Crystal record: Y3Co13C2 (P6/mmm)

The starting structure is that of Y3Co13B2 (P6/mmm), with B replaced by C.

VASP relaxed the atoms and the lattice in PBE, with PBE PAW potentials (C, Co, Y_sv), a 520 eV cutoff, Gaussian smearing of 0.1 eV and 6×6×3 k-points along the computed cell's own vectors. The spins are collinear and spin–orbit coupling is left out, so no moment has an orbital part. An atom's moment is the part within a sphere round it, so the atoms' moments needn't add up to the cell's. In a test, such moments on V to Ni lay typically 0.2 to 0.4 μB from measured ordered moments.

Computing times, on virtual CPUs of a shared server
Method | k-points | Work | Runs | Total CPU time
PBE (VASP) | 6×6×3 | 1 cell of 18 atoms, relaxed | 4 | 4 h
A total includes any relaxation, mostly from another method's geometry, and further runs for band edges, spin states, other properties or references, whose cells and meshes can differ.

The PBE formation energy is against the pure elements, each relaxed by the same method, and has no fitted corrections. In a test on known compounds, such values lay typically 0.05 eV per atom from measured enthalpies, and over 0.18 in one case of ten. It doesn't show whether the crystal is stable against other compounds.

The crystal is hexagonal (P6/mmm). Its 18-atom cell in JSON:
{"lattice_angstrom": [[4.9801, 0.0, 0.0], [-2.4901, 4.3129, 0.0], [0.0, 0.0, 10.5844]], "species": ["C", "C", "Co", "Co", "Co", "Co", "Co", "Co", "Co", "Co", "Co", "Co", "Co", "Co", "Co", "Y", "Y", "Y"], "fractional": [[0.3333, 0.6667, 0.0], [0.6667, 0.3333, 0.0], [0.0, 0.5, 0.1252], [0.5, 0.0, 0.1252], [0.5, 0.5, 0.1252], [0.0, 0.5, 0.8748], [0.5, 0.0, 0.8748], [0.5, 0.5, 0.8748], [0.3333, 0.6667, 0.3164], [0.6667, 0.3333, 0.3164], [0.6667, 0.3333, 0.6836], [0.3333, 0.6667, 0.6836], [0.0, 0.5, 0.5], [0.5, 0.0, 0.5], [0.5, 0.5, 0.5], [0.0, 0.0, 0.3195], [0.0, 0.0, 0.6805], [0.0, 0.0, 0.0]]}

Spin moments in μB, in the same order of atoms:
PBE: −0.01 −0.01 0.45 0.45 0.45 0.45 0.45 0.45 1.57 1.57 1.57 1.57 1.53 1.53 1.53 −0.23 −0.23 −0.12

Property | Method and value
Net spin moment of the 18-atom cell | PBE gives 12.60 μB
Formation energy | PBE gives −0.143 eV/atom
Volume | PBE gives 12.63 Å³ per atom

In PBE the state given has parallel spins, and no gap or one of under 0.1 eV. Its spins started with sizes of 2.5 μB on Co. The crystal was first relaxed from a start with parallel spins, and two other patterns of signs were then tried at that geometry. Both ended with much the same moments as the first. An order that wasn't tried may lie lower. The relaxation kept the symmetry of the atoms and their starting spins. Any distortions of under 0.02 Å were then averaged out.